Relaxed structures: TaNbMoP3

In TaNbMoP3, one P atom in 12 (next to 3 Nb and 3 Ta) was replaced by N or Te. All runs used one cell of 24 atoms, in which the atoms and the lattice relaxed.

TaNbMoP3 (P3m1), relaxed in r2SCAN (VASP):
{"group": "P3m1", "cell": {"a": 3.298, "c": 9.802}, "sites": [["Mo", "1a", 0, 0, 0.3331], ["Nb", "1a", 0, 0, 0.6632], ["P", "1b", "1/3", "2/3", 0.1728], ["P", "1b", "1/3", "2/3", 0.4939], ["P", "1b", "1/3", "2/3", 0.8336], ["Ta", "1a", 0, 0, 0.0034]]}

TaNbMoP3 (P3m1), relaxed in MS1 (VASP):
{"group": "P3m1", "cell": {"a": 3.284, "c": 9.81}, "sites": [["Mo", "1a", 0, 0, 0.3329], ["Nb", "1a", 0, 0, 0.6634], ["P", "1b", "1/3", "2/3", 0.1721], ["P", "1b", "1/3", "2/3", 0.4938], ["P", "1b", "1/3", "2/3", 0.8342], ["Ta", "1a", 0, 0, 0.0035]]}

N substituting for P (next to 3 Nb and 3 Ta) in TaNbMoP3 (P3m1), 1 in 12, relaxed in r2SCAN (VASP):
{"group": "P3m1", "cell": {"a": 6.554, "c": 9.685}, "sites": [["Mo", "1b", "1/3", "2/3", 0.3325], ["Mo", "3d", 0.3363, 0.1681, 0.3327], ["N", "1a", 0, 0, 0.8431], ["Nb", "1b", "1/3", "2/3", 0.6627], ["Nb", "3d", 0.3197, 0.1599, 0.6694], ["P", "1a", 0, 0, 0.1741], ["P", "1a", 0, 0, 0.4936], ["P", "3d", 0.0036, 0.5018, 0.833], ["P", "3d", 0.5016, 0.0032, 0.1689], ["P", "3d", 0.5016, 0.0033, 0.4975], ["Ta", "1b", "1/3", "2/3", 0.0028], ["Ta", "3d", 0.3164, 0.1582, 0.9955]]}

N substituting for P (next to 3 Nb and 3 Ta) in TaNbMoP3 (P3m1), 1 in 12, relaxed in PBEsol (Quantum ESPRESSO):
{"group": "P3m1", "cell": {"a": 6.484, "c": 9.667}, "sites": [["Mo", "1b", "1/3", "2/3", 0.3328], ["Mo", "3d", 0.3365, 0.1683, 0.3329], ["N", "1a", 0, 0, 0.8414], ["Nb", "1b", "1/3", "2/3", 0.6625], ["Nb", "3d", 0.319, 0.1595, 0.6701], ["P", "1a", 0, 0, 0.1744], ["P", "1a", 0, 0, 0.4931], ["P", "3d", 0.0038, 0.5019, 0.8326], ["P", "3d", 0.5017, 0.0034, 0.1689], ["P", "3d", 0.5018, 0.0035, 0.4979], ["Ta", "1b", "1/3", "2/3", 0.0031], ["Ta", "3d", 0.3168, 0.1584, 0.9952]]}

N substituting for P (next to 3 Nb and 3 Ta) in TaNbMoP3 (P3m1), 1 in 12, relaxed in MS1 (VASP):
{"group": "P3m1", "cell": {"a": 6.529, "c": 9.69}, "sites": [["Mo", "1b", "1/3", "2/3", 0.3323], ["Mo", "3d", 0.3369, 0.1685, 0.3326], ["N", "1a", 0, 0, 0.8433], ["Nb", "1b", "1/3", "2/3", 0.6627], ["Nb", "3d", 0.3198, 0.1599, 0.6697], ["P", "1a", 0, 0, 0.1741], ["P", "1a", 0, 0, 0.493], ["P", "3d", 0.0038, 0.5019, 0.8336], ["P", "3d", 0.5017, 0.0033, 0.4977], ["P", "3d", 0.5017, 0.0034, 0.1679], ["Ta", "1b", "1/3", "2/3", 0.0031], ["Ta", "3d", 0.316, 0.158, 0.9956]]}

Te substituting for P (next to 3 Nb and 3 Ta) in TaNbMoP3 (P3m1), 1 in 12, relaxed in r2SCAN (VASP):
{"group": "P3m1", "cell": {"a": 6.664, "c": 9.882}, "sites": [["Mo", "1b", "1/3", "2/3", 0.3332], ["Mo", "3d", 0.3311, 0.1655, 0.3331], ["Nb", "1b", "1/3", "2/3", 0.6633], ["Nb", "3d", 0.3496, 0.1748, 0.655], ["P", "1a", 0, 0, 0.1724], ["P", "1a", 0, 0, 0.4935], ["P", "3d", 0.0034, 0.5017, 0.4908], ["P", "3d", 0.0036, 0.5018, 0.1756], ["P", "3d", 0.5018, 0.0036, 0.8341], ["Ta", "1b", "1/3", "2/3", 0.0034], ["Ta", "3d", 0.3501, 0.1751, 0.0119], ["Te", "1a", 0, 0, 0.8327]]}

Te substituting for P (next to 3 Nb and 3 Ta) in TaNbMoP3 (P3m1), 1 in 12, relaxed in PBEsol (Quantum ESPRESSO):
{"group": "P3m1", "cell": {"a": 6.588, "c": 9.874}, "sites": [["Mo", "1b", "1/3", "2/3", 0.3333], ["Mo", "3d", 0.331, 0.1655, 0.3332], ["Nb", "1b", "1/3", "2/3", 0.6634], ["Nb", "3d", 0.3493, 0.1746, 0.6547], ["P", "1a", 0, 0, 0.1725], ["P", "1a", 0, 0, 0.4939], ["P", "3d", 0.0034, 0.5017, 0.4906], ["P", "3d", 0.0036, 0.5018, 0.1763], ["P", "3d", 0.502, 0.004, 0.8336], ["Ta", "1b", "1/3", "2/3", 0.0032], ["Ta", "3d", 0.3497, 0.1748, 0.012], ["Te", "1a", 0, 0, 0.8326]]}

Te substituting for P (next to 3 Nb and 3 Ta) in TaNbMoP3 (P3m1), 1 in 12, relaxed in MS1 (VASP):
{"group": "P3m1", "cell": {"a": 6.63, "c": 9.885}, "sites": [["Mo", "1b", "1/3", "2/3", 0.333], ["Mo", "3d", 0.3307, 0.1653, 0.3329], ["Nb", "1b", "1/3", "2/3", 0.6635], ["Nb", "3d", 0.3485, 0.1742, 0.6555], ["P", "1a", 0, 0, 0.1713], ["P", "1a", 0, 0, 0.4941], ["P", "3d", 0.0032, 0.5016, 0.4907], ["P", "3d", 0.0034, 0.5017, 0.1752], ["P", "3d", 0.5018, 0.0037, 0.8347], ["Ta", "1b", "1/3", "2/3", 0.0034], ["Ta", "3d", 0.3493, 0.1746, 0.0115], ["Te", "1a", 0, 0, 0.8333]]}
